Relaxed structures: InGaZnO4

A uniaxial stress strained InGaZnO4 along [0001]. Positive strain is tensile. Indices refer to the conventional cell of the ordered crystal (R3m). The atoms and the rest of the lattice relaxed, so that the only stress is the imposed one.

InGaZnO4 (R3m), -3% uniaxial strain along [0001], relaxed in PBEsol (VASP):
{"group": "R3m", "cell": {"a": 3.352, "c": 25.022}, "sites": [["Ga", "3a", 0, 0, 0.2128], ["In", "3a", 0, 0, 0.9974], ["O", "3a", 0, 0, 0.1352], ["O", "3a", 0, 0, 0.2893], ["O", "3a", 0, 0, 0.7045], ["O", "3a", 0, 0, 0.8784], ["Zn", "3a", 0, 0, 0.7825]]}

InGaZnO4 (R3m), +1.5% uniaxial strain along [0001], relaxed in PBEsol (VASP):
{"group": "R3m", "cell": {"a": 3.303, "c": 26.182}, "sites": [["Ga", "3a", 0, 0, 0.2129], ["In", "3a", 0, 0, 0.9968], ["O", "3a", 0, 0, 0.1369], ["O", "3a", 0, 0, 0.2885], ["O", "3a", 0, 0, 0.705], ["O", "3a", 0, 0, 0.8792], ["Zn", "3a", 0, 0, 0.7807]]}

InGaZnO4 (R3m), +3% uniaxial strain along [0001], relaxed in PBEsol (VASP):
{"group": "R3m", "cell": {"a": 3.288, "c": 26.569}, "sites": [["Ga", "3a", 0, 0, 0.213], ["In", "3a", 0, 0, 0.9967], ["O", "3a", 0, 0, 0.1373], ["O", "3a", 0, 0, 0.2884], ["O", "3a", 0, 0, 0.7051], ["O", "3a", 0, 0, 0.8794], ["Zn", "3a", 0, 0, 0.7801]]}

InGaZnO4 (R3m), +3% uniaxial strain along [0001], other dimensions held, relaxed in PBEsol (VASP):
{"group": "R3m", "cell": {"a": 3.317, "c": 26.569}, "sites": [["Ga", "3a", 0, 0, 0.787], ["In", "3a", 0, 0, 0.0033], ["O", "3a", 0, 0, 0.1207], ["O", "3a", 0, 0, 0.2951], ["O", "3a", 0, 0, 0.7115], ["O", "3a", 0, 0, 0.8628], ["Zn", "3a", 0, 0, 0.2196]]}
